Relaxed structures: ZrSiP2

In ZrSiP2, one P atom in 14 (next to 1 Si) was replaced by As or Te. All runs used one cell of 28 atoms, in which the atoms and the lattice relaxed.

ZrSiP2 (P1), relaxed in r2SCAN:
28
Lattice="-7.435 -3.6377 -0.0113 -5.5942 3.637 -5.031 5.558 -3.6378 -5.0151" pbc="T T T"
P -5.608 -1.819 -9.274
P -1.89 -1.819 -9.269
P -3.834 -3.639 -7.115
P -0.117 -3.639 -7.109
Si -9.839 -1.82 -7.12
Si -6.121 -1.819 -7.115
Si -2.404 -1.819 -7.109
Si 1.314 -1.819 -7.104
P -7.552 -0.002 -7.12
P -3.834 -0.002 -7.114
P -0.117 -0.002 -7.109
Zr -5.593 -3.637 -5.036
Zr -1.876 -3.637 -5.03
Zr 1.842 -3.637 -5.025
Zr -9.31 0 -5.041
Zr -5.593 0 -5.035
Zr -1.876 0 -5.03
P -7.448 -1.819 -4.254
P -3.731 -5.456 -4.249
P -3.731 -1.819 -4.248
P -0.013 -1.819 -4.243
P -3.731 1.819 -4.248
P -5.675 -3.639 -2.094
Si -7.962 -1.819 -2.094
Si -4.244 -1.819 -2.089
Si -0.527 -1.819 -2.083
P -1.957 -0.001 -2.088
Zr -7.434 -3.637 -0.015

ZrSiP2 (P1), relaxed in PBEsol:
28
Lattice="-7.2999 -3.6211 0.0188 -5.4722 3.6201 -4.9423 5.4774 -3.6215 -4.9722" pbc="T T T"
P -5.465 -1.811 -9.14
P -1.815 -1.811 -9.15
P -3.764 -3.623 -7.027
P -0.114 -3.623 -7.037
Si -9.598 -1.811 -6.964
Si -5.948 -1.811 -6.973
Si -2.299 -1.811 -6.983
Si 1.351 -1.811 -6.993
P -3.764 -0.002 -7.027
P -0.114 -0.002 -7.037
Zr 1.821 -3.621 -4.959
Zr 5.471 -3.621 -4.968
Zr -5.479 -3.621 -4.939
Zr -1.829 -3.621 -4.949
Zr -9.129 0 -4.929
Zr -5.479 0 -4.939
Zr -1.829 0 -4.949
P -3.642 -5.432 -4.188
P -7.292 -1.811 -4.178
P -3.642 -1.811 -4.188
P 0.008 -1.811 -4.197
P -3.642 1.81 -4.187
P -5.592 -3.623 -2.065
P -1.942 -3.623 -2.075
P -1.942 -0.002 -2.074
Si -7.776 -1.811 -2.011
Si -4.126 -1.811 -2.021
Si -0.476 -1.811 -2.031

ZrSiP2 (P1), relaxed in HISS:
28
Lattice="-7.4018 -3.6082 -0.0098 -5.5684 3.6078 -4.9895 5.5343 -3.6086 -4.9758" pbc="T T T"
P -5.576 -1.805 -9.197
P -1.875 -1.805 -9.192
P -3.814 -3.61 -7.057
P -0.113 -3.61 -7.052
Si -9.804 -1.805 -7.064
Si -6.103 -1.805 -7.059
Si -2.403 -1.805 -7.054
P -7.515 -0.001 -7.061
P -3.814 -0.001 -7.056
P -0.113 -0.002 -7.052
Si 1.298 -1.805 -7.049
Zr -5.563 -3.608 -4.993
Zr -1.862 -3.608 -4.988
Zr 1.839 -3.608 -4.983
Zr -9.264 0 -4.997
Zr -5.563 0 -4.993
Zr -1.862 0 -4.988
P -3.708 -5.412 -4.212
P -7.409 -1.804 -4.216
P -3.708 -1.804 -4.212
P -0.008 -1.804 -4.207
P -3.708 1.804 -4.211
P -5.647 -3.609 -2.076
Si -7.937 -1.804 -2.079
Si -4.236 -1.804 -2.074
Si -0.535 -1.804 -2.069
P -1.946 -0.001 -2.071
Zr -7.397 -3.608 -0.013

ZrSiP2 (P1), relaxed in HSE06:
28
Lattice="-7.3905 -3.622 -0.0039 -5.5558 3.6213 -4.9884 5.5298 -3.6224 -4.984" pbc="T T T"
P -5.56 -1.812 -9.203
P -1.865 -1.812 -9.201
P -3.812 -3.624 -7.067
P -0.117 -3.624 -7.065
Si -9.77 -1.812 -7.051
P -7.507 -0.002 -7.068
P -3.812 -0.002 -7.066
P -0.117 -0.002 -7.065
Si -6.074 -1.812 -7.049
Si -2.379 -1.812 -7.047
Si 1.316 -1.812 -7.046
Zr -5.554 -3.622 -4.99
Zr -1.859 -3.622 -4.988
Zr 1.836 -3.622 -4.987
Zr -9.249 0 -4.992
Zr -5.554 0 -4.99
Zr -1.859 0 -4.988
P -3.7 -5.433 -4.216
P -7.395 -1.811 -4.217
P -3.7 -1.811 -4.215
P -0.005 -1.811 -4.214
P -3.7 1.811 -4.215
P -5.647 -3.623 -2.082
Si -7.909 -1.811 -2.064
Si -4.214 -1.811 -2.062
Si -0.519 -1.811 -2.06
P -1.951 -0.001 -2.079
Zr -7.389 -3.621 -0.005

As substituting for P (next to 1 Si) in ZrSiP2 (P1), 1 in 14, relaxed in r2SCAN:
28
Lattice="-7.4621 -3.6438 -0.0121 -5.615 3.643 -5.0448 5.5778 -3.644 -5.0278" pbc="T T T"
P -5.621 -1.82 -9.3
As -1.891 -1.822 -9.295
P -3.853 -3.649 -7.128
P -0.119 -3.644 -7.127
Si -9.875 -1.83 -7.149
Si -6.146 -1.827 -7.139
Si -2.434 -1.826 -7.061
Si 1.308 -1.817 -7.128
P -7.573 -0.004 -7.141
P -3.848 -0.003 -7.135
P -0.117 0.001 -7.123
Zr 1.827 -3.623 -5.052
Zr -9.365 -0.02 -5.072
Zr -5.59 -0.02 -5.062
Zr -5.615 -3.645 -5.048
Zr -1.881 -3.649 -5.032
Zr -1.881 0.006 -5.032
P -3.747 -5.466 -4.266
P -7.476 -1.82 -4.27
P -3.739 -1.828 -4.253
P -0.02 -1.816 -4.251
P -3.749 1.818 -4.261
P -5.69 -3.646 -2.111
Si -7.991 -1.817 -2.107
Si -4.265 -1.819 -2.094
Si -0.524 -1.821 -2.087
P -1.959 0.002 -2.095
Zr -7.436 -3.622 -0.032

As substituting for P (next to 1 Si) in ZrSiP2 (P1), 1 in 14, relaxed in PBEsol:
28
Lattice="-7.3248 -3.6295 0.019 -5.4907 3.6286 -4.9537 5.4961 -3.6297 -4.9836" pbc="T T T"
P -5.472 -1.812 -9.161
As -1.815 -1.815 -9.169
P -0.117 -3.63 -7.055
P -0.116 0 -7.051
P -3.781 -3.636 -7.042
Si -9.632 -1.823 -6.989
Si -5.973 -1.821 -6.995
Si 1.344 -1.808 -7.015
P -7.433 -0.004 -7.032
P -3.776 -0.004 -7.048
Si -2.331 -1.819 -6.929
Zr -5.497 -3.63 -4.95
Zr 1.807 -3.606 -4.983
Zr -9.18 -0.022 -4.956
Zr -5.472 -0.022 -4.962
Zr -1.831 -3.637 -4.949
Zr -1.833 0.008 -4.95
P -3.655 -5.445 -4.204
P -7.315 -1.813 -4.193
P -3.646 -1.822 -4.189
P 0.001 -1.808 -4.203
P -3.66 1.81 -4.199
P -5.605 -3.632 -2.082
P -1.943 0.001 -2.078
Si -7.802 -1.809 -2.023
Si -4.146 -1.811 -2.023
Si -0.472 -1.814 -2.031
Zr -7.305 -3.606 0.008

As substituting for P (next to 1 Si) in ZrSiP2 (P1), 1 in 14, relaxed in HISS:
28
Lattice="-7.4228 -3.6171 -0.0104 -5.5846 3.6167 -5.0031 5.5495 -3.6171 -4.9881" pbc="T T T"
P -5.585 -1.806 -9.221
As -1.875 -1.808 -9.217
P -3.828 -3.622 -7.069
P -0.115 -3.616 -7.07
Si -9.832 -1.816 -7.091
Si -6.123 -1.814 -7.083
Si 1.292 -1.803 -7.074
P -7.529 -0.003 -7.081
P -3.824 -0.002 -7.077
P -0.113 0.002 -7.066
Si -2.43 -1.812 -7.008
Zr -5.581 -3.618 -5.006
Zr -1.866 -3.623 -4.99
Zr 1.823 -3.595 -5.011
Zr -9.311 -0.02 -5.028
Zr -5.556 -0.021 -5.018
Zr -1.867 0.007 -4.99
P -3.722 -5.426 -4.228
P -7.431 -1.807 -4.232
P -3.714 -1.815 -4.216
P -0.015 -1.803 -4.215
P -3.725 1.805 -4.225
P -5.658 -3.619 -2.093
Si -7.958 -1.803 -2.091
Si -4.253 -1.805 -2.079
Si -0.53 -1.808 -2.071
P -1.946 0.002 -2.077
Zr -7.394 -3.595 -0.029

As substituting for P (next to 1 Si) in ZrSiP2 (P1), 1 in 14, relaxed in HSE06:
28
Lattice="-7.4121 -3.6315 -0.003 -5.5713 3.6308 -5.0002 5.5464 -3.6316 -4.9967" pbc="T T T"
P -5.566 -1.813 -9.225
As -1.863 -1.816 -9.223
P -3.826 -3.637 -7.08
P -0.119 -3.631 -7.084
Si -9.798 -1.824 -7.076
Si -6.094 -1.822 -7.071
Si 1.31 -1.81 -7.069
P -7.522 -0.004 -7.086
P -3.822 -0.003 -7.087
P -0.117 0.001 -7.08
Si -2.408 -1.82 -6.996
Zr -5.57 -3.633 -5.001
Zr -1.861 -3.638 -4.989
Zr 1.822 -3.609 -5.013
Zr -9.296 -0.021 -5.019
Zr -5.546 -0.022 -5.013
Zr -1.862 0.007 -4.989
P -3.712 -5.447 -4.231
P -7.415 -1.814 -4.231
P -3.703 -1.822 -4.218
P -0.011 -1.81 -4.221
P -3.715 1.811 -4.227
P -5.658 -3.634 -2.098
Si -7.931 -1.811 -2.075
Si -4.231 -1.813 -2.065
Si -0.514 -1.815 -2.062
P -1.951 0.002 -2.085
Zr -7.385 -3.609 -0.02

Te substituting for P (next to 1 Si) in ZrSiP2 (P1), 1 in 14, relaxed in r2SCAN:
28
Lattice="-7.4947 -3.6556 -0.0152 -5.6435 3.6581 -5.1176 5.6008 -3.6577 -5.0943" pbc="T T T"
P -5.628 -1.822 -9.431
Te -1.893 -1.829 -9.37
Si -9.899 -1.85 -7.274
Si -6.173 -1.841 -7.256
P -3.887 -3.682 -7.203
P -0.117 -3.659 -7.199
Si 1.299 -1.806 -7.24
P -7.594 -0.009 -7.239
P -3.869 0.016 -7.24
P -0.106 0.017 -7.176
Si -2.555 -1.84 -6.975
Zr 1.777 -3.583 -5.177
Zr -9.469 -0.069 -5.216
Zr -5.563 -0.077 -5.188
Zr -5.648 -3.661 -5.128
Zr -1.883 -3.683 -5.086
Zr -1.89 0.026 -5.089
P -3.766 -5.496 -4.338
P -7.515 -1.811 -4.339
P -3.744 -1.849 -4.299
P -0.034 -1.807 -4.305
P -3.789 1.816 -4.328
P -5.699 -3.659 -2.168
Si -8.003 -1.809 -2.153
Si -4.29 -1.818 -2.129
Si -0.52 -1.822 -2.125
P -1.953 0.019 -2.121
Zr -7.411 -3.583 -0.106

Te substituting for P (next to 1 Si) in ZrSiP2 (P1), 1 in 14, relaxed in PBEsol:
28
Lattice="-7.3502 -3.651 0.0151 -5.5134 3.6518 -5.0076 5.513 -3.6525 -5.031" pbc="T T T"
P -5.469 -1.818 -9.259
Te -1.82 -1.828 -9.204
P -3.813 -3.684 -7.11
P -0.115 -3.659 -7.111
Si -9.646 -1.847 -7.086
Si -5.996 -1.842 -7.084
Si 1.332 -1.802 -7.097
P -7.446 -0.011 -7.104
P -3.798 0.022 -7.14
P -0.111 0.017 -7.092
Si -2.468 -1.836 -6.817
Zr 1.762 -3.577 -5.08
Zr -9.268 -0.071 -5.065
Zr -5.443 -0.077 -5.06
Zr -5.523 -3.656 -5.014
Zr -1.829 -3.685 -4.987
Zr -1.841 0.031 -4.99
P -3.672 -5.487 -4.264
P -3.644 -1.852 -4.221
P -7.342 -1.813 -4.25
P -0.015 -1.802 -4.245
P -3.696 1.81 -4.249
P -5.609 -3.652 -2.131
Si -7.801 -1.808 -2.061
Si -0.464 -1.819 -2.058
P -1.932 0.019 -2.096
Si -4.166 -1.817 -2.044
Zr -7.276 -3.58 -0.048

Te substituting for P (next to 1 Si) in ZrSiP2 (P1), 1 in 14, relaxed in HISS:
28
Lattice="-7.444 -3.6262 -0.0132 -5.6041 3.629 -5.079 5.5645 -3.6287 -5.0588" pbc="T T T"
P -5.582 -1.807 -9.357
Te -1.875 -1.815 -9.299
P -3.855 -3.651 -7.151
Si -9.84 -1.833 -7.219
Si -6.135 -1.827 -7.204
Si 1.283 -1.793 -7.19
P -7.54 -0.009 -7.182
P -3.84 0.015 -7.192
P -0.115 -3.628 -7.147
P -0.104 0.016 -7.124
Si -2.538 -1.824 -6.933
Zr -9.399 -0.068 -5.175
Zr -5.523 -0.076 -5.151
Zr -5.605 -3.632 -5.091
Zr 1.77 -3.555 -5.14
Zr -1.874 0.026 -5.052
Zr -1.866 -3.654 -5.049
P -3.736 -5.454 -4.302
P -7.458 -1.795 -4.302
P -3.712 -1.834 -4.262
P -0.03 -1.793 -4.271
P -3.761 1.802 -4.292
P -5.66 -3.63 -2.152
Si -7.955 -1.795 -2.136
Si -4.268 -1.803 -2.113
Si -0.525 -1.807 -2.111
P -1.939 0.019 -2.104
Zr -7.361 -3.555 -0.103

Te substituting for P (next to 1 Si) in ZrSiP2 (P1), 1 in 14, relaxed in HSE06:
28
Lattice="-7.4362 -3.6453 -0.0052 -5.5927 3.6477 -5.0647 5.564 -3.6478 -5.0569" pbc="T T T"
P -5.564 -1.816 -9.341
Te -1.863 -1.825 -9.284
P -3.856 -3.672 -7.155
Si -9.81 -1.843 -7.186
Si -6.111 -1.837 -7.174
Si 1.301 -1.802 -7.169
P -7.534 -0.009 -7.171
P -3.841 0.017 -7.19
P -0.117 -3.649 -7.15
P -0.109 0.016 -7.13
Si -2.525 -1.834 -6.905
Zr -5.595 -3.651 -5.076
Zr 1.773 -3.573 -5.127
Zr -9.386 -0.069 -5.146
Zr -5.513 -0.077 -5.129
Zr -1.859 -3.675 -5.038
Zr -1.869 0.027 -5.041
P -3.726 -5.481 -4.297
P -7.443 -1.807 -4.293
P -3.701 -1.846 -4.256
P -0.025 -1.801 -4.27
P -3.75 1.809 -4.286
P -5.662 -3.647 -2.15
Si -7.93 -1.805 -2.114
Si -4.25 -1.813 -2.092
Si -0.508 -1.817 -2.095
P -1.943 0.019 -2.107
Zr -7.354 -3.574 -0.084
